Relaxed structures: Sn2Ge5Si

Biaxial strain was applied to Sn2Ge5Si in the (001) plane. Positive strain is tensile. Indices refer to the conventional cell of the ordered crystal (Fmm2). On the tetragonal axes of the simpler crystal in which Ge and Si aren't told apart, (001) is of the type {001}. The atoms and the rest of the lattice relaxed, so that the only stress is the imposed one.

Sn2Ge5Si (I-42m), relaxed in PBEsol (GPAW):
{"group": "I-42m", "cell": {"a": 5.851, "c": 11.779}, "sites": [["Ge", "2a", 0, 0, 0], ["Ge", "8i", 0.2455, 0.2455, 0.6148], ["Si", "2b", 0, 0, 0.5], ["Sn", "4d", 0, 0.5, 0.25]]}

Sn2Ge5Si (I-42m), -2% biaxial strain in the (001) plane, relaxed in PBEsol (GPAW):
{"group": "Fmm2", "cell": {"a": 8.108, "b": 8.11, "c": 11.979}, "sites": [["Ge", "4a", 0, 0, 0.75], ["Ge", "8c", 0, 0.2455, 0.1352], ["Ge", "8d", 0.2455, 0, 0.3648], ["Si", "4a", 0, 0, 0.25], ["Sn", "8b", 0.25, 0.25, 0.5]]}

Sn2Ge5Si (I-42m), -1% biaxial strain in the (001) plane, relaxed in PBEsol (GPAW):
{"group": "Fmm2", "cell": {"a": 8.19, "b": 8.192, "c": 11.88}, "sites": [["Ge", "4a", 0, 0, 0.75], ["Ge", "8c", 0, 0.2455, 0.1352], ["Ge", "8d", 0.2455, 0, 0.3648], ["Si", "4a", 0, 0, 0.25], ["Sn", "8b", 0.25, 0.25, 0.5]]}

Sn2Ge5Si (I-42m), +1% biaxial strain in the (001) plane, relaxed in PBEsol (GPAW):
{"group": "Fmm2", "cell": {"a": 8.356, "b": 8.358, "c": 11.678}, "sites": [["Ge", "4a", 0, 0, 0.75], ["Ge", "8c", 0, 0.2455, 0.1352], ["Ge", "8d", 0.2455, 0, 0.3649], ["Si", "4a", 0, 0, 0.25], ["Sn", "8b", 0.25, 0.25, 0.5]]}

Sn2Ge5Si (I-42m), +2% biaxial strain in the (001) plane, relaxed in PBEsol (GPAW):
{"group": "Fmm2", "cell": {"a": 8.439, "b": 8.441, "c": 11.576}, "sites": [["Ge", "4a", 0, 0, 0.75], ["Ge", "8c", 0, 0.2455, 0.3648], ["Ge", "8d", 0.2455, 0, 0.1351], ["Si", "4a", 0, 0, 0.25], ["Sn", "8b", 0.25, 0.25, 0]]}

Sn2Ge5Si (I-42m), +2% biaxial strain in the (001) plane, other dimensions held, relaxed in PBEsol (GPAW):
{"group": "Fmm2", "cell": {"a": 8.439, "b": 8.441, "c": 11.779}, "sites": [["Ge", "4a", 0, 0, 0.75], ["Ge", "8c", 0, 0.2454, 0.365], ["Ge", "8d", 0.2454, 0, 0.135], ["Si", "4a", 0, 0, 0.25], ["Sn", "8b", 0.25, 0.25, 0]]}
